Trigonal Mn6Zn7 from first principles

This crystal was built from Hf6Zn7 (R-3m) by replacing Hf by Mn.

How was it computed?
We optimised the atoms and lattice with plane-wave r2SCAN in our DFT code, keeping the symmetry. For comparison we relaxed it with the hybrid HSE06 (our DFT code).

Computing times, on virtual CPUs of a shared AMD EPYC server
Method | k-points | One run
r2SCAN (our DFT code) | 7×7×7 | 2.2 min on 4 CPUs
r2SCAN (our DFT code, second run) | 7×7×7 | 71 s on 2 CPUs
TASK (VASP) | 7×7×7 | not given
HSE06 (our DFT code) | 7×7×7 | 1.7 min on 16 CPUs
One run is the wall time to compute the 13-atom cell from scratch, at fixed geometry with those k-points, plus any analysis of its bands, orbitals and charges, which differs between methods.

r2SCAN tends to overstate a metal's moments. The formation energy's elemental references include antiferromagnetic fcc Mn. HSE06 tends to make a metal's bands too wide and its moments too large, so a GGA is often nearer to measurement. Bulk Mn6Zn7 was computed with parallel spins. At its relaxed geometry under PBEsol, the lower of two antiparallel starts ends about 75 meV per magnetic atom lower, so the moment, gap and stability given are not the ground state's. That test may not hold for r2SCAN, which finds much larger moments. A review of the runs doubts the spin moment per atom, formation energy and volume per atom from PBEsol (our DFT code), as the run may have ended in a false, metastable or unconverged electronic or spin state.

What does the calculation predict?
Formation energy (eV/atom): r2SCAN gives −0.040, HSE06 gives −0.006
Spin moment per atom (μB): r2SCAN gives 1.78, HSE06 gives 1.95
Volume per atom (Å³): r2SCAN gives 14.59, HSE06 gives 15.88
Bulk modulus (GPa): r2SCAN gives 92

It has no band gap in r2SCAN. It has none in HSE06 either. In VASP, PBEsol gives a spin moment per atom of 0.92 μB (while in our DFT code it gives 0.83 μB). PBEsol in our DFT code disagrees on the spin moment per atom, giving 0.83 μB. The machine-learned potential MACE-MPA-0 disagrees on the bulk modulus, giving 62 GPa.

What is known of its stability?
At 0 K, the machine-learned potential MACE-MPA-0 finds no imaginary vibration in a supercell of 52 atoms.

Where are the atoms?
The crystal is trigonal (R-3m). Its primitive cell in fractional coordinates:
a, b, c = 4.935, 4.935, 9.433 Å; α, β, γ = 105.17°, 90°, 60°
Zn 0 0 0
Zn 0.4145 0.6761 0.7667
Zn 0.5855 0.3239 0.2333
Zn 0.9094 0.6761 0.7667
Zn 0.0906 0.3239 0.2333
Zn 0.9094 0.1812 0.7667
Zn 0.0906 0.8188 0.2333
Mn 0.1664 0.6671 0.5007
Mn 0.8336 0.3329 0.4993
Mn 0.3481 0.3038 0.9556
Mn 0.6519 0.6962 0.0444
Mn 0.4533 0.0934 0.64
Mn 0.5467 0.9066 0.36